Relaxed structures: TiO2

Films of TiO2 with (001) faces were cut to different thicknesses. Each has the bulk's composition, and bare surfaces. The in-plane lattice was held at the bulk's, and all atoms relaxed.

The (001) surface of TiO2 (C2/m), 6.3 Å film, relaxed in r2SCAN (VASP):
12
Lattice="3.7438 0 0 -1.8719 6.1064 0 0 0 17.6245" pbc="T T F"
O 0 1.914 6.5
O 1.872 4.157 6.686
O 0 5.777 6.686
Ti 0 0.138 7.018
Ti 0 3.69 7.018
O 0 0.24 8.812
O 0 3.588 8.812
Ti 0 0.138 10.606
Ti 0 3.69 10.606
O 1.872 4.157 10.938
O 0 5.777 10.938
O 0 1.914 11.125

The (001) surface of TiO2 (C2/m), 12.5 Å film, relaxed in r2SCAN (VASP):
24
Lattice="3.7438 0 0 -1.8719 6.1064 0 0 0 23.8753" pbc="T T F"
O 0 1.9 6.478
O 1.872 4.166 6.653
O 0 5.782 6.712
Ti 0 0.139 7.009
Ti 0 3.685 7.005
O 0 0.269 8.82
O 0 3.559 8.782
Ti 0 0.071 10.596
Ti 0 3.691 10.609
O 1.872 4.171 10.669
O 0 5.805 10.986
O 0 1.903 11.12
O 0 3.839 12.756
O 1.872 6.043 12.89
O 1.872 1.57 13.206
Ti 0 2.051 13.266
Ti 0 5.671 13.279
O 0 2.183 15.093
O 0 5.472 15.055
Ti 0 2.056 16.87
Ti 0 5.603 16.866
O 1.872 1.576 17.222
O 1.872 6.066 17.164
O 0 3.842 17.397

The (001) surface of TiO2 (C2/m), 18.8 Å film, relaxed in r2SCAN (VASP):
36
Lattice="3.7438 0 0 -1.8719 6.1064 0 0 0 30.1261" pbc="T T F"
O 0 1.895 6.463
O 1.872 4.161 6.638
O 0 5.777 6.698
Ti 0 0.134 6.998
Ti 0 3.68 6.987
O 0 0.268 8.807
O 0 3.551 8.766
Ti 0 0.066 10.585
Ti 0 3.693 10.59
O 1.872 4.166 10.653
O 0 5.799 10.96
O 0 1.901 11.11
O 0 3.832 12.74
O 1.872 6.043 12.869
O 1.872 1.571 13.211
Ti 0 2.044 13.231
Ti 0 5.661 13.286
O 0 5.455 15.042
O 0 2.201 15.084
Ti 0 1.995 16.84
Ti 0 5.611 16.895
O 1.872 6.085 16.915
O 1.872 1.613 17.257
O 0 3.824 17.387
O 0 5.754 19.016
O 0 1.856 19.166
Ti 1.872 1.483 19.542
O 1.872 3.489 19.473
Ti 0 3.962 19.536
O 1.872 1.281 21.319
O 0 4.104 21.36
Ti 1.872 1.415 23.129
Ti 0 3.976 23.139
O 0 1.878 23.428
O 1.872 3.495 23.488
O 0 5.761 23.664
